Relaxed structures: RuAl2

One point defect at a time was put into RuAl2: Al vacancy; Al-on-Ru antisite; O interstitial. The perfect cell has 24 atoms. Its lattice was held, and the atoms relaxed.

A neutral Al vacancy in RuAl2 (Fddd), 24-atom cell, relaxed in PBEsol (VASP):
23
Lattice="-4.7019 3.9881 -4.3859 4.7019 3.9881 4.3859 4.7019 3.9881 -4.3859" pbc="T T T"
Al 2.214 9.283 -4.589
Al 0.007 5.365 -4.4
Al 2.379 6.528 -4.39
Al 4.674 10.516 -4.382
Al 4.839 5.295 -4.183
Al 3.5 8.671 -2.259
Al -1.396 3.524 -2.191
Al 3.747 3.524 -2.195
Al 1.175 4.542 -2.193
Ru -1.104 6.037 -2.21
Ru 3.455 6.037 -2.176
Al 5.877 7.238 -2.193
Al 1.175 7.337 -2.193
Ru 5.877 9.904 -2.193
Al 2.401 2.635 -0.06
Ru 2.379 8.001 -0.054
Ru -0.008 3.939 -0.015
Al 2.344 5.365 0.014
Ru 7.06 7.927 0.015
Ru 4.674 4.012 0.054
Al 4.652 6.623 0.06
Ru 5.877 5.959 2.193
Al 3.552 4.682 2.259

A neutral Al-on-Ru antisite in RuAl2 (Fddd), 24-atom cell, relaxed in PBEsol (VASP):
{"group": "I222", "cell": {"a": 7.976, "b": 8.772, "c": 9.404}, "sites": [["Al", "2b", 0, 0.5, 0.5], ["Al", "4e", 0.1651, 0, 0], ["Al", "4f", 0.1716, 0, 0.5], ["Al", "8k", 0.0793, 0.2447, 0.3716], ["Al", "8k", 0.0803, 0.2513, 0.8746], ["Al", "8k", 0.1723, 0.4988, 0.2472], ["Ru", "2d", 0, 0.5, 0], ["Ru", "4i", 0, 0, 0.2478], ["Ru", "8k", 0.2497, 0.2514, 0.1221]]}

A neutral O interstitial in RuAl2 (Fddd), 24-atom cell, relaxed in PBEsol (VASP):
25
Lattice="-4.7019 3.9881 -4.3859 4.7019 3.9881 4.3859 4.7019 3.9881 -4.3859" pbc="T T T"
Ru 1.093 6.06 -6.495
Al 1.147 8.614 -6.516
Ru 4.524 8.021 -4.377
Ru -2.391 3.949 -4.332
Ru 2.321 3.99 -4.33
Al 0.074 5.309 -4.303
Al 4.653 5.359 -4.325
Al 2.32 6.651 -4.334
Ru 0.018 7.97 -4.313
Al 2.306 9.35 -4.323
Al 4.67 10.608 -4.334
Al 3.505 3.398 -2.157
Ru 1.136 1.978 -2.137
Al -1.239 3.327 -2.146
Al 1.13 4.591 -2.127
Ru -1.13 5.912 -2.105
Ru 3.495 5.985 -2.128
Al 1.152 7.302 -2.142
Al 3.488 8.614 -2.118
Al 5.845 7.298 -2.034
Al 2.526 2.385 -0.045
Al 2.342 5.368 0.077
Al 4.659 6.57 0.088
O 1.719 3.744 0.702
Al 3.531 4.578 2.273
